Relaxed structures: Ta3NbO10

Biaxial strain was applied to Ta3NbO10 in the (001) plane. Positive strain is tensile. Indices refer to the conventional cell of the ordered crystal (Amm2). On the tetragonal axes of the simpler crystal in which Nb and Ta aren't told apart, (001) is of the type {001}. The atoms and the rest of the lattice relaxed, so that the only stress is the imposed one.

Ta3NbO10 (Amm2), -1.6% biaxial strain in the (001) plane, relaxed in PBEsol (VASP):
{"group": "Amm2", "cell": {"a": 7.026, "b": 7.035, "c": 9.589}, "sites": [["Nb", "2a", 0, 0, 0.801], ["O", "2a", 0, 0, 0.999], ["O", "2b", 0.5, 0, 0.5006], ["O", "4c", 0.2188, 0, 0.6932], ["O", "4c", 0.2809, 0, 0.1921], ["O", "4d", 0, 0.2195, 0.3068], ["O", "4e", 0.5, 0.2195, 0.808], ["Ta", "2a", 0, 0, 0.1983], ["Ta", "2b", 0.5, 0, 0.3014], ["Ta", "2b", 0.5, 0, 0.6994]]}

Ta3NbO10 (Amm2), -0.8% biaxial strain in the (001) plane, relaxed in PBEsol (VASP):
{"group": "Amm2", "cell": {"a": 7.084, "b": 7.092, "c": 9.534}, "sites": [["Nb", "2a", 0, 0, 0.8001], ["O", "2a", 0, 0, 0.999], ["O", "2b", 0.5, 0, 0.5006], ["O", "4c", 0.2203, 0, 0.6949], ["O", "4c", 0.2794, 0, 0.1938], ["O", "4d", 0, 0.221, 0.3051], ["O", "4e", 0.5, 0.221, 0.8064], ["Ta", "2a", 0, 0, 0.1992], ["Ta", "2b", 0.5, 0, 0.3005], ["Ta", "2b", 0.5, 0, 0.7004]]}

Ta3NbO10 (Amm2), +0.8% biaxial strain in the (001) plane, relaxed in PBEsol (VASP):
{"group": "Amm2", "cell": {"a": 7.198, "b": 7.207, "c": 9.428}, "sites": [["Nb", "2a", 0, 0, 0.7983], ["O", "2a", 0, 0, 0.9991], ["O", "2b", 0.5, 0, 0.5006], ["O", "4c", 0.2233, 0, 0.6986], ["O", "4c", 0.2765, 0, 0.1975], ["O", "4d", 0, 0.2239, 0.3014], ["O", "4e", 0.5, 0.224, 0.8026], ["Ta", "2a", 0, 0, 0.2009], ["Ta", "2b", 0.5, 0, 0.2988], ["Ta", "2b", 0.5, 0, 0.7021]]}

Ta3NbO10 (Amm2), +1.6% biaxial strain in the (001) plane, relaxed in PBEsol (VASP):
{"group": "Amm2", "cell": {"a": 7.255, "b": 7.264, "c": 9.376}, "sites": [["Nb", "2a", 0, 0, 0.7974], ["O", "2a", 0, 0, 0.9991], ["O", "2b", 0.5, 0, 0.5006], ["O", "4c", 0.2247, 0, 0.7008], ["O", "4c", 0.275, 0, 0.1996], ["O", "4d", 0, 0.2254, 0.2993], ["O", "4e", 0.5, 0.2255, 0.8004], ["Ta", "2a", 0, 0, 0.2018], ["Ta", "2b", 0.5, 0, 0.2979], ["Ta", "2b", 0.5, 0, 0.703]]}

Ta3NbO10 (Amm2), +1.6% biaxial strain in the (001) plane, other dimensions held, relaxed in PBEsol (VASP):
{"group": "Amm2", "cell": {"a": 7.255, "b": 7.264, "c": 9.481}, "sites": [["Nb", "2a", 0, 0, 0.7988], ["O", "2a", 0, 0, 0.9992], ["O", "2b", 0.5, 0, 0.5006], ["O", "4c", 0.2247, 0, 0.7026], ["O", "4c", 0.275, 0, 0.2016], ["O", "4d", 0, 0.2254, 0.2974], ["O", "4e", 0.5, 0.2254, 0.7985], ["Ta", "2a", 0, 0, 0.2004], ["Ta", "2b", 0.5, 0, 0.2993], ["Ta", "2b", 0.5, 0, 0.7015]]}
